Relaxed structures: Ti24Al8C15P

A second P atom was put on C sites at different distances from the first, in P-doped Ti3AlC2. All runs used one cell of 48 atoms, in which the atoms and the lattice relaxed.

Ti24Al8C15P (P3m1), relaxed in r2SCAN:
{"group": "P3m1", "cell": {"a": 6.191, "c": 18.658}, "sites": [["Al", "1b", "1/3", "2/3", 0.2487], ["Al", "1b", "1/3", "2/3", 0.755], ["Al", "3d", 0.3318, 0.1659, 0.2491], ["Al", "3d", 0.3413, 0.1706, 0.7512], ["C", "1a", 0, 0, 0.9311], ["C", "1c", "2/3", "1/3", 0.0697], ["C", "1c", "2/3", "1/3", 0.4271], ["C", "3d", 0.0003, 0.5001, 0.9314], ["C", "3d", 0.1667, 0.3334, 0.0697], ["C", "3d", 0.1675, 0.3349, 0.4286], ["C", "3d", 0.5, 0.0001, 0.5687], ["P", "1a", 0, 0, 0.5716], ["Ti", "1a", 0, 0, 0.1267], ["Ti", "1a", 0, 0, 0.3723], ["Ti", "1b", "1/3", "2/3", 0.0005], ["Ti", "1b", "1/3", "2/3", 0.4985], ["Ti", "1c", "2/3", "1/3", 0.6264], ["Ti", "1c", "2/3", "1/3", 0.8747], ["Ti", "3d", 0, 0.5, 0.1268], ["Ti", "3d", 0.0029, 0.5014, 0.3706], ["Ti", "3d", 0.1665, 0.3329, 0.8741], ["Ti", "3d", 0.1808, 0.3615, 0.6321], ["Ti", "3d", 0.3333, 0.1666, 0.0006], ["Ti", "3d", 0.3477, 0.1739, 0.4965]]}

Ti24Al8C15P (P3m1), relaxed in PBEsol:
{"group": "P3m1", "cell": {"a": 6.153, "c": 18.52}, "sites": [["Al", "1b", "1/3", "2/3", 0.2487], ["Al", "1b", "1/3", "2/3", 0.7553], ["Al", "3d", 0.332, 0.166, 0.2491], ["Al", "3d", 0.3396, 0.1698, 0.7511], ["C", "1a", 0, 0, 0.9315], ["C", "1c", "2/3", "1/3", 0.0694], ["C", "1c", "2/3", "1/3", 0.4271], ["C", "3d", 0.0002, 0.5001, 0.9316], ["C", "3d", 0.1667, 0.3334, 0.0694], ["C", "3d", 0.1674, 0.3348, 0.4289], ["C", "3d", 0.5001, 0.0001, 0.5684], ["P", "1a", 0, 0, 0.5714], ["Ti", "1a", 0, 0, 0.1264], ["Ti", "1a", 0, 0, 0.3725], ["Ti", "1b", "1/3", "2/3", 0.0005], ["Ti", "1b", "1/3", "2/3", 0.4985], ["Ti", "1c", "2/3", "1/3", 0.6262], ["Ti", "1c", "2/3", "1/3", 0.8748], ["Ti", "3d", 0, 0.5, 0.1266], ["Ti", "3d", 0.003, 0.5015, 0.3708], ["Ti", "3d", 0.1664, 0.3328, 0.8744], ["Ti", "3d", 0.181, 0.362, 0.6319], ["Ti", "3d", 0.3333, 0.1666, 0.0006], ["Ti", "3d", 0.348, 0.174, 0.4964]]}

Ti24Al8C15P (P3m1), relaxed in r2SCAN+D3(BJ)-ATM:
{"group": "P3m1", "cell": {"a": 6.171, "c": 18.59}, "sites": [["Al", "1b", "1/3", "2/3", 0.2487], ["Al", "1b", "1/3", "2/3", 0.7551], ["Al", "3d", 0.3318, 0.1659, 0.2491], ["Al", "3d", 0.3411, 0.1705, 0.7512], ["C", "1a", 0, 0, 0.9311], ["C", "1c", "2/3", "1/3", 0.0698], ["C", "1c", "2/3", "1/3", 0.427], ["C", "3d", 0.0003, 0.5001, 0.9313], ["C", "3d", 0.1667, 0.3334, 0.0697], ["C", "3d", 0.1675, 0.3349, 0.4285], ["C", "3d", 0.5, 0.0001, 0.5688], ["P", "1a", 0, 0, 0.5717], ["Ti", "1a", 0, 0, 0.1269], ["Ti", "1a", 0, 0, 0.372], ["Ti", "1b", "1/3", "2/3", 0.0005], ["Ti", "1b", "1/3", "2/3", 0.4986], ["Ti", "1c", "2/3", "1/3", 0.6266], ["Ti", "1c", "2/3", "1/3", 0.8744], ["Ti", "3d", 0, 0.5, 0.1271], ["Ti", "3d", 0.0029, 0.5014, 0.3703], ["Ti", "3d", 0.1664, 0.3329, 0.8738], ["Ti", "3d", 0.1806, 0.3613, 0.6324], ["Ti", "3d", 0.3333, 0.1666, 0.0006], ["Ti", "3d", 0.3476, 0.1738, 0.4965]]}

Ti12Al4C7P (Pm), close pair, relaxed in r2SCAN:
{"group": "Pm", "cell": {"a": 5.413, "b": 3.109, "c": 18.721, "beta": 90.09}, "sites": [["Al", "1a", 0.0007, 0, 0.7519], ["Al", "1a", 0.991, 0, 0.2474], ["Al", "1b", 0.4962, 0.5, 0.7524], ["Al", "1b", 0.5122, 0.5, 0.2432], ["C", "1a", 0.3333, 0, 0.5736], ["C", "1a", 0.3336, 0, 0.9301], ["C", "1a", 0.6663, 0, 0.4321], ["C", "1a", 0.6671, 0, 0.0675], ["C", "1b", 0.1679, 0.5, 0.0678], ["C", "1b", 0.8301, 0.5, 0.5752], ["C", "1b", 0.8335, 0.5, 0.93], ["P", "1b", 0.1672, 0.5, 0.4292], ["Ti", "1a", 0.0007, 0, 0.9988], ["Ti", "1a", 0.3343, 0, 0.1246], ["Ti", "1a", 0.3665, 0, 0.3614], ["Ti", "1a", 0.6612, 0, 0.6324], ["Ti", "1a", 0.6663, 0, 0.8735], ["Ti", "1a", 0.9822, 0, 0.5079], ["Ti", "1b", 0.1665, 0.5, 0.8737], ["Ti", "1b", 0.1687, 0.5, 0.6305], ["Ti", "1b", 0.5003, 0.5, 0.9989], ["Ti", "1b", 0.5136, 0.5, 0.5053], ["Ti", "1b", 0.8056, 0.5, 0.3689], ["Ti", "1b", 0.835, 0.5, 0.1238]]}

Ti12Al4C7P (Pm), close pair, relaxed in PBEsol:
{"group": "Pm", "cell": {"a": 5.38, "b": 3.089, "c": 18.579, "beta": 90.09}, "sites": [["Al", "1a", 0.0002, 0, 0.7519], ["Al", "1a", 0.9934, 0, 0.2475], ["Al", "1b", 0.4965, 0.5, 0.7525], ["Al", "1b", 0.5104, 0.5, 0.2429], ["C", "1a", 0.3331, 0, 0.5732], ["C", "1a", 0.3336, 0, 0.9303], ["C", "1a", 0.6664, 0, 0.4325], ["C", "1a", 0.6672, 0, 0.0673], ["C", "1b", 0.1679, 0.5, 0.0675], ["C", "1b", 0.83, 0.5, 0.5753], ["C", "1b", 0.8334, 0.5, 0.9303], ["P", "1b", 0.167, 0.5, 0.4294], ["Ti", "1a", 0.0007, 0, 0.9988], ["Ti", "1a", 0.3342, 0, 0.1242], ["Ti", "1a", 0.3672, 0, 0.3616], ["Ti", "1a", 0.6609, 0, 0.6323], ["Ti", "1a", 0.6662, 0, 0.8737], ["Ti", "1a", 0.982, 0, 0.508], ["Ti", "1b", 0.1663, 0.5, 0.8739], ["Ti", "1b", 0.1687, 0.5, 0.6303], ["Ti", "1b", 0.5004, 0.5, 0.9989], ["Ti", "1b", 0.5138, 0.5, 0.5053], ["Ti", "1b", 0.8051, 0.5, 0.369], ["Ti", "1b", 0.8354, 0.5, 0.1236]]}

Ti12Al4C7P (Pm), close pair, relaxed in r2SCAN+D3(BJ)-ATM:
{"group": "Pm", "cell": {"a": 5.395, "b": 3.099, "c": 18.651, "beta": 90.09}, "sites": [["Al", "1a", 0.0007, 0, 0.7519], ["Al", "1a", 0.9912, 0, 0.2474], ["Al", "1b", 0.4963, 0.5, 0.7524], ["Al", "1b", 0.512, 0.5, 0.2432], ["C", "1a", 0.3333, 0, 0.5736], ["C", "1a", 0.3336, 0, 0.9301], ["C", "1a", 0.6662, 0, 0.432], ["C", "1a", 0.6671, 0, 0.0676], ["C", "1b", 0.168, 0.5, 0.0679], ["C", "1b", 0.8302, 0.5, 0.5753], ["C", "1b", 0.8335, 0.5, 0.93], ["P", "1b", 0.1672, 0.5, 0.4291], ["Ti", "1a", 0.0007, 0, 0.9988], ["Ti", "1a", 0.3342, 0, 0.125], ["Ti", "1a", 0.366, 0, 0.3611], ["Ti", "1a", 0.6612, 0, 0.6327], ["Ti", "1a", 0.6664, 0, 0.8732], ["Ti", "1a", 0.9824, 0, 0.5078], ["Ti", "1b", 0.1665, 0.5, 0.8734], ["Ti", "1b", 0.1687, 0.5, 0.6307], ["Ti", "1b", 0.5003, 0.5, 0.9989], ["Ti", "1b", 0.5136, 0.5, 0.5053], ["Ti", "1b", 0.8057, 0.5, 0.3686], ["Ti", "1b", 0.8351, 0.5, 0.1241]]}

Ti12Al4C7P (P-3m1), middle pair, relaxed in r2SCAN:
{"group": "P-3m1", "cell": {"a": 6.245, "c": 18.682}, "sites": [["Al", "2c", 0, 0, 0.2433], ["Al", "6i", 0.0109, 0.5054, 0.7521], ["C", "2d", "1/3", "2/3", 0.0692], ["C", "6i", 0.1661, 0.3322, 0.5704], ["C", "6i", 0.1665, 0.333, 0.9312], ["P", "2d", "1/3", "2/3", 0.4222], ["Ti", "1a", 0, 0, 0], ["Ti", "1b", 0, 0, 0.5], ["Ti", "2d", "1/3", "2/3", 0.627], ["Ti", "2d", "1/3", "2/3", 0.8752], ["Ti", "3e", 0, 0.5, 0], ["Ti", "3f", 0, 0.5, 0.5], ["Ti", "6i", 0.1506, 0.3011, 0.3658], ["Ti", "6i", 0.1668, 0.3336, 0.1256]]}

Ti12Al4C7P (P-3m1), middle pair, relaxed in PBEsol:
{"group": "P-3m1", "cell": {"a": 6.207, "c": 18.536}, "sites": [["Al", "2c", 0, 0, 0.243], ["Al", "6i", 0.0086, 0.5043, 0.752], ["C", "2d", "1/3", "2/3", 0.0688], ["C", "6i", 0.1662, 0.3324, 0.5701], ["C", "6i", 0.1665, 0.3331, 0.9314], ["P", "2d", "1/3", "2/3", 0.422], ["Ti", "1a", 0, 0, 0], ["Ti", "1b", 0, 0, 0.5], ["Ti", "2d", "1/3", "2/3", 0.6268], ["Ti", "2d", "1/3", "2/3", 0.8753], ["Ti", "3e", 0, 0.5, 0], ["Ti", "3f", 0, 0.5, 0.5], ["Ti", "6i", 0.1502, 0.3003, 0.366], ["Ti", "6i", 0.1669, 0.3339, 0.1253]]}

Ti12Al4C7P (P-3m1), middle pair, relaxed in r2SCAN+D3(BJ)-ATM:
{"group": "P-3m1", "cell": {"a": 6.225, "c": 18.612}, "sites": [["Al", "2c", 0, 0, 0.2433], ["Al", "6i", 0.0106, 0.5053, 0.7521], ["C", "2d", "1/3", "2/3", 0.0692], ["C", "6i", 0.1661, 0.3322, 0.5705], ["C", "6i", 0.1665, 0.333, 0.9311], ["P", "2d", "1/3", "2/3", 0.4221], ["Ti", "1a", 0, 0, 0], ["Ti", "1b", 0, 0, 0.5], ["Ti", "2d", "1/3", "2/3", 0.6273], ["Ti", "2d", "1/3", "2/3", 0.8749], ["Ti", "3e", 0, 0.5, 0], ["Ti", "3f", 0, 0.5, 0.5], ["Ti", "6i", 0.1507, 0.3013, 0.3655], ["Ti", "6i", 0.1669, 0.3337, 0.1259]]}

Ti12Al4C7P (P-6m2), far pair, relaxed in r2SCAN:
{"group": "P-6m2", "cell": {"a": 6.245, "c": 18.683}, "sites": [["Al", "1c", "1/3", "2/3", 0], ["Al", "1d", "1/3", "2/3", 0.5], ["Al", "3j", 0.3297, 0.1648, 0], ["Al", "3k", 0.3491, 0.1745, 0.5], ["C", "2i", "2/3", "1/3", 0.1768], ["C", "6n", 0.0001, 0.5, 0.3178], ["C", "6n", 0.1676, 0.3352, 0.1783], ["P", "2g", 0, 0, 0.3207], ["Ti", "2g", 0, 0, 0.1229], ["Ti", "2h", "1/3", "2/3", 0.2479], ["Ti", "2i", "2/3", "1/3", 0.3746], ["Ti", "6n", 0.003, 0.5015, 0.1208], ["Ti", "6n", 0.1806, 0.3613, 0.3806], ["Ti", "6n", 0.3482, 0.1741, 0.246]]}

Ti12Al4C7P (P-6m2), far pair, relaxed in PBEsol:
{"group": "P-6m2", "cell": {"a": 6.207, "c": 18.539}, "sites": [["Al", "1c", "1/3", "2/3", 0], ["Al", "1d", "1/3", "2/3", 0.5], ["Al", "3j", 0.3303, 0.1652, 0], ["Al", "3k", 0.3456, 0.1728, 0.5], ["C", "2i", "2/3", "1/3", 0.1767], ["C", "6n", 0.1675, 0.3351, 0.1786], ["C", "6n", 0.5, 0.0001, 0.3176], ["P", "2g", 0, 0, 0.3203], ["Ti", "2g", 0, 0, 0.1231], ["Ti", "2h", "1/3", "2/3", 0.2479], ["Ti", "2i", "2/3", "1/3", 0.3746], ["Ti", "6n", 0.0032, 0.5016, 0.121], ["Ti", "6n", 0.1807, 0.3615, 0.3803], ["Ti", "6n", 0.3486, 0.1743, 0.2459]]}

Ti12Al4C7P (P-6m2), far pair, relaxed in r2SCAN+D3(BJ)-ATM:
{"group": "P-6m2", "cell": {"a": 6.225, "c": 18.614}, "sites": [["Al", "1c", "1/3", "2/3", 0], ["Al", "1d", "1/3", "2/3", 0.5], ["Al", "3j", 0.3296, 0.1648, 0], ["Al", "3k", 0.3487, 0.1743, 0.5], ["C", "2i", "2/3", "1/3", 0.1767], ["C", "6n", 0.0001, 0.5, 0.3179], ["C", "6n", 0.1676, 0.3351, 0.1783], ["P", "2g", 0, 0, 0.3208], ["Ti", "2g", 0, 0, 0.1226], ["Ti", "2h", "1/3", "2/3", 0.248], ["Ti", "2i", "2/3", "1/3", 0.3749], ["Ti", "6n", 0.003, 0.5015, 0.1205], ["Ti", "6n", 0.1805, 0.361, 0.3809], ["Ti", "6n", 0.3482, 0.1741, 0.246]]}
